Crystal record: Cu2BrI (P42cm)

Cu2BrI was derived from Au2BrI (P42cm) by replacing Au by Cu.

The geometry is from r2SCAN+D3(BJ) (our DFT code, 500 eV cutoff) under symmetry constraints. Values from the hybrid HSE06+D3(BJ) (our DFT code) and rVV10 (our DFT code) follow a separate relaxation.

Computing times, on virtual CPUs of a shared AMD EPYC server
Method | k-points | One run
r2SCAN+D3(BJ) (our DFT code) | 8×8×3 | 69 s on 1 CPU
r2SCAN+D3(BJ) (VASP) | 8×8×3 | not given
rVV10 (our DFT code) | 8×8×3 | 57 s on 1 CPU
MS2 (GPAW) | 8×8×3 | not given
TASK (VASP) | 8×8×3 | not given
B1WC (VASP) | 5×5×2 | not given
HSE06+D3(BJ) (our DFT code) | 4×4×2 | 46 s on 2 CPUs
One run is the wall time to compute the 8-atom cell from scratch, at fixed geometry with those k-points, plus any analysis of its bands, orbitals and charges, which differs between methods. Semilocal runs correct the energies, forces and stresses of HSE06+D3(BJ) (our DFT code) for a coarse k-mesh, and a single run's time leaves them out.

A machine-learned potential finds that this structure, once disturbed, distorts and gains at least 85 meV per atom. Spin-orbit coupling is left out of the properties listed below, though the crystal holds I. The formation energy's elemental references include the Br2 molecule and the I2 molecule. HSE06+D3(BJ) (our DFT code): In tests on layered crystals, this functional made a layer's own lattice about 1% too small, and put the layers about 3% too close. The HSE06+D3(BJ) k-mesh is coarse, which can put its gap about 0.05 eV off. A review of the runs doubts the band gap from r2SCAN+D3(BJ) (our DFT code), as a threshold in the analysis may have set a very small gap to zero, or decided whether a gap counts as direct.

{"space_group": "P42cm (No. 101)", "abc_angstrom": [4.042, 4.042, 13.082], "angles": [90, 90, 90], "sites": [["Br", "2b", 0.5, 0.5, 0.361], ["I", "2a", 0, 0, 0.1475], ["Cu", "4d", 0.2576, 0.7424, 0.4996]]}

Property | r2SCAN+D3(BJ) | HSE06+D3(BJ) | rVV10
Band gap (eV) | 2.32 | 3.28 | 1.78
Formation energy (eV/atom) | −0.286 | −0.377 | −0.347
Volume per atom (Å³) | 26.71 | 26.37 | 27.46
Harmonic-mean electron mass (m_e) | n/a | n/a | 0.437
Harmonic-mean hole mass (m_e) | 0.82 | 0.72 | 0.80
Highest TO phonon at Γ (cm⁻¹) | 305 | 310 | 288

MS2 in the program GPAW disagrees on the harmonic-mean electron mass, giving 0.627 m_e. Local-orbital PBEsol+D3(BJ) in the program SIESTA disagrees on the volume per atom, giving 23.36 Å³.

At 0 K, r2SCAN+D3(BJ) finds a vibration that is very soft or unstable.